Crystal record: NbMnN (I-4m2)

NbMnN was modelled from VMnN (I-4m2; itself made from Mo2N by substitution) by replacing V by Nb.

How was it computed?
The geometry is from PBE (VASP, 520 eV cutoff) under symmetry constraints. Single-point runs followed with r2SCAN (VASP). Values from the machine-learned potential MACE-MPA-0 follow a separate relaxation.

Computing times, on virtual CPUs of a shared server
Method | k-points | One run
PBE (VASP) | 14×14×14 | 4.5 min on 6 CPUs
r2SCAN (VASP) | 14×14×14 | 5.2 min on 12 CPUs
MACE-MPA-0 | n/a | under 1 s on 1 CPU
One run is the wall time to compute the 6-atom cell from scratch, at fixed geometry with those k-points, plus any analysis of its bands, orbitals and charges, which differs between methods.

A machine-learned potential finds that this structure, once disturbed, distorts and gains at least 26 meV per atom. The density of states is a broadened average over interpolated bands, and can be 20% or more from the value at the Fermi level itself. The formation energy's elemental references include antiferromagnetic fcc Mn. Bulk NbMnN was computed with parallel spins. At its relaxed geometry under PBE, the lower of two antiparallel starts ends about 70 meV per magnetic atom higher, and no other order was tried.

Where are the atoms?
{"space_group": "I-4m2 (No. 119)", "abc_angstrom": [4.23, 4.23, 8.3], "angles": [90, 90, 90], "sites": [["N", "2d", 0.5, 0, 0.25], ["N", "2b", 0, 0, 0.5], ["Nb", "4e", 0, 0, 0.2586], ["Mn", "4f", 0.5, 0, 0.0017]]}

What is known of its stability?
At 0 K, MACE-MPA-0 finds no imaginary vibration in a supercell of 48 atoms.

What does the calculation predict?
Formation energy (eV/atom): PBE gives −0.519, MACE-MPA-0 gives −0.493
Spin moment per atom (μB): PBE gives 0.87, r2SCAN gives 1.00
Volume per atom (Å³): PBE gives 12.38, MACE-MPA-0 gives 12.44
Bulk modulus (GPa): MACE-MPA-0 gives 120
Density of states at E_F (states/eV per atom): PBE gives 0.75, r2SCAN gives 0.42

It has no band gap in PBE, and the states at the Fermi level are mainly Mn d and Nb d.